Relaxed structures: In2Al

Films of In2Al with (001) faces were cut to different thicknesses. Each has the bulk's composition, and bare surfaces. Indices refer to the conventional cell of the ordered crystal (C2/c). On the tetragonal axes of the simpler crystal in which Al and In aren't told apart, (001) is of the type {101}. The in-plane lattice was held at the bulk's, and all atoms relaxed.

In2Al (C2/c), relaxed in r2SCAN:
{"group": "C2/c", "cell": {"a": 8.914, "b": 7.035, "c": 5.66, "beta": 127.89}, "sites": [["Al", "4e", 0, 0.4999, 0.75], ["In", "8f", 0.155, 0.155, 0.6566]]}

In2Al (C2/c), relaxed in PBEsol:
{"group": "C2/c", "cell": {"a": 8.832, "b": 7.034, "c": 5.569, "beta": 127.18}, "sites": [["Al", "4e", 0, 0.4998, 0.25], ["In", "8f", 0.1545, 0.1544, 0.6565]]}

In2Al (C2/c), relaxed in r2SCAN+D3(BJ)-ATM+SOC:
{"group": "C2/c", "cell": {"a": 8.872, "b": 6.972, "c": 5.639, "beta": 128.01}, "sites": [["Al", "4e", 0, 0.5, 0.75], ["In", "8f", 0.155, 0.1548, 0.6564]]}

The (001) surface of In2Al (C2/c), 6.7 Å film, relaxed in r2SCAN:
9
Lattice="5.6775 -0.0225 0 -1.2921 5.5286 0 0 0 18.267" pbc="T T F"
In 3.215 4.638 6.479
Al 0.363 4.438 6.993
In 1.737 1.788 7.337
In 4.493 2.424 8.555
Al -1.119 5.407 9.133
In 1.688 4.657 9.711
In 1.685 1.829 10.93
Al 4.576 1.083 11.274
In 4.132 3.907 11.788

The (001) surface of In2Al (C2/c), 6.7 Å film, relaxed in PBEsol:
9
Lattice="5.6448 0.0003 0 -1.2626 5.5018 0 0 0 18.267" pbc="T T F"
In 3.093 4.897 6.554
Al 0.269 4.388 6.954
In 1.706 1.825 7.343
In 4.406 2.422 8.579
Al -1.085 5.389 9.133
In 1.703 4.575 9.688
In 1.725 1.81 10.924
Al 4.545 0.982 11.313
In 4.409 3.848 11.713

The (001) surface of In2Al (C2/c), 6.7 Å film, relaxed in r2SCAN+D3(BJ)-ATM+SOC:
9
Lattice="5.6423 -0.0347 0 -1.2961 5.4915 0 0 0 18.267" pbc="T T F"
In 3.135 4.691 6.502
Al 0.301 4.411 6.979
In 1.691 1.805 7.333
In 4.422 2.392 8.557
Al -1.117 5.378 9.133
In 1.672 4.583 9.71
In 1.71 1.789 10.934
Al 4.562 1.017 11.288
In 4.2 3.842 11.765

The (001) surface of In2Al (C2/c), 8.9 Å film, relaxed in r2SCAN:
12
Lattice="5.6775 -0.0225 0 -1.2921 5.5286 0 0 0 20.4856" pbc="T T F"
In 3.096 4.955 6.6
Al 0.271 4.472 6.995
In 1.624 1.855 7.241
In 4.367 2.337 8.472
Al -1.118 5.37 9.203
In 1.692 4.526 9.634
In 1.697 1.774 10.851
Al 4.507 0.93 11.283
In 4.699 3.94 12.014
In 1.765 4.444 13.245
Al 3.117 1.828 13.49
In 0.292 1.344 13.886

The (001) surface of In2Al (C2/c), 8.9 Å film, relaxed in PBEsol:
12
Lattice="5.6448 0.0003 0 -1.2626 5.5018 0 0 0 20.4856" pbc="T T F"
In 3.055 5.046 6.648
Al 0.254 4.435 6.979
In 1.623 1.848 7.275
In 4.335 2.368 8.527
Al -1.085 5.342 9.207
In 1.703 4.51 9.626
In 1.691 1.778 10.86
Al 4.48 0.947 11.279
In 4.705 3.921 11.959
In 1.772 4.44 13.211
Al 3.14 1.854 13.506
In 0.339 1.242 13.838

The (001) surface of In2Al (C2/c), 8.9 Å film, relaxed in r2SCAN+D3(BJ)-ATM+SOC:
12
Lattice="5.6423 -0.0347 0 -1.2961 5.4915 0 0 0 20.4856" pbc="T T F"
In 3.064 4.92 6.6
Al 0.254 4.438 6.989
In 1.604 1.842 7.245
In 4.33 2.317 8.49
Al -1.123 5.338 9.2
In 1.667 4.488 9.627
In 1.687 1.759 10.859
Al 4.477 0.909 11.286
In 4.667 3.895 11.996
In 1.75 4.405 13.241
Al 3.1 1.809 13.497
In 0.29 1.327 13.886

The (001) surface of In2Al (C2/c), 11.1 Å film, relaxed in r2SCAN:
15
Lattice="5.6775 -0.0225 0 -1.2921 5.5286 0 0 0 22.7042" pbc="T T F"
In 3.019 5.138 6.588
Al 0.187 4.481 6.964
In 1.462 1.853 7.21
In 4.239 2.394 8.528
Al -1.145 5.375 9.239
In 1.668 4.591 9.553
In 1.721 1.863 10.812
Al 4.543 0.938 11.352
In -0.893 3.946 11.892
In 1.777 4.504 13.152
Al 3.171 1.937 13.465
In 0.353 0.99 14.177
In -0.846 3.691 15.494
Al 2.001 3.036 15.741
In 3.301 0.415 16.117

The (001) surface of In2Al (C2/c), 11.1 Å film, relaxed in PBEsol:
15
Lattice="5.6448 0.0003 0 -1.2626 5.5018 0 0 0 22.7042" pbc="T T F"
In 2.984 5.207 6.626
Al 0.172 4.449 6.946
In 1.483 1.86 7.267
In 4.228 2.42 8.604
Al -1.122 5.355 9.236
In 1.667 4.563 9.544
In 1.705 1.853 10.833
Al 4.51 0.939 11.352
In -0.878 3.911 11.871
In 1.771 4.481 13.16
Al 3.167 1.939 13.468
In 0.372 0.996 14.1
In -0.823 3.696 15.437
Al 1.995 2.998 15.758
In 3.366 0.406 16.078

The (001) surface of In2Al (C2/c), 11.1 Å film, relaxed in r2SCAN+D3(BJ)-ATM+SOC:
15
Lattice="5.6423 -0.0347 0 -1.2961 5.4915 0 0 0 22.7042" pbc="T T F"
In 2.989 5.09 6.601
Al 0.176 4.437 6.967
In 1.465 1.832 7.221
In 4.216 2.363 8.546
Al -1.143 5.339 9.241
In 1.652 4.554 9.557
In 1.704 1.846 10.823
Al 4.51 0.918 11.352
In -0.895 3.916 11.881
In 1.755 4.472 13.147
Al 3.146 1.924 13.463
In 0.342 0.989 14.158
In -0.856 3.681 15.483
Al 1.971 3.007 15.737
In 3.274 0.404 16.104

The (001) surface of In2Al (C2/c), 13.3 Å film, relaxed in r2SCAN:
18
Lattice="5.6775 -0.0225 0 -1.2921 5.5286 0 0 0 24.9228" pbc="T T F"
In 3.083 5.066 6.551
Al 0.262 4.633 6.939
In 1.635 1.989 7.25
In 4.406 2.54 8.509
Al 0.182 0.02 9.184
In 1.712 4.715 9.566
In 1.684 1.957 10.923
Al 4.543 0.921 11.4
In 4.697 3.849 11.727
In 1.714 4.543 13.196
Al 3.16 1.942 13.523
In 0.341 0.929 14
In 4.699 3.678 15.357
Al 1.844 2.866 15.738
In 3.297 0.324 16.414
In 0.39 0.897 17.673
Al 0.471 3.781 17.983
In 3.328 3.326 18.372

The (001) surface of In2Al (C2/c), 13.3 Å film, relaxed in PBEsol:
18
Lattice="5.6448 0.0003 0 -1.2626 5.5018 0 0 0 24.9228" pbc="T T F"
In 3.025 5.142 6.633
Al 0.227 4.53 6.958
In 1.608 1.929 7.315
In 4.349 2.495 8.59
Al -1.091 5.455 9.225
In 1.709 4.651 9.587
In 1.674 1.916 10.938
Al 4.506 0.944 11.393
In 4.686 3.863 11.776
In 1.722 4.522 13.147
Al 3.164 1.939 13.53
In 0.352 0.967 13.985
In 4.699 3.734 15.335
Al 1.854 2.93 15.698
In 3.321 0.389 16.333
In 0.417 0.954 17.608
Al 0.536 3.854 17.965
In 3.382 3.243 18.29

The (001) surface of In2Al (C2/c), 13.3 Å film, relaxed in r2SCAN+D3(BJ)-ATM+SOC:
18
Lattice="5.6423 -0.0347 0 -1.2961 5.4915 0 0 0 24.9228" pbc="T T F"
In 3.047 5.024 6.568
Al 0.241 4.588 6.946
In 1.618 1.969 7.267
In 4.366 2.509 8.541
Al 0.183 0.017 9.191
In 1.691 4.667 9.571
In 1.674 1.934 10.928
Al 4.512 0.903 11.403
In 4.662 3.814 11.726
In 1.691 4.504 13.196
Al 3.137 1.923 13.52
In 0.333 0.927 13.995
In 4.662 3.651 15.351
Al 1.824 2.844 15.732
In 3.283 0.318 16.382
In 0.388 0.892 17.656
Al 0.469 3.764 17.977
In 3.306 3.294 18.355
